Relaxed structures: Ti

In pure Ti, one Ti atom in 27 was replaced by Sc or Hf. All runs used one cell of 27 atoms, in which the atoms and the lattice relaxed.

Sc substituting for Ti in Ti (Fm-3m), 1 in 27, relaxed in PBE (GPAW):
{"group": "Fm-3m", "cell": {"a": 12.377}, "sites": [["Sc", "4a", 0, 0, 0], ["Ti", "24e", 0, 0, 0.3334], ["Ti", "32f", 0.1661, 0.1661, 0.3339], ["Ti", "48h", 0, 0.1696, 0.1696]]}

Hf substituting for Ti in Ti (Fm-3m), 1 in 27, relaxed in PBE (GPAW):
{"group": "Fm-3m", "cell": {"a": 12.373}, "sites": [["Hf", "4a", 0, 0, 0], ["Ti", "24e", 0, 0, 0.3331], ["Ti", "32f", 0.1663, 0.1663, 0.3337], ["Ti", "48h", 0, 0.1686, 0.1686]]}
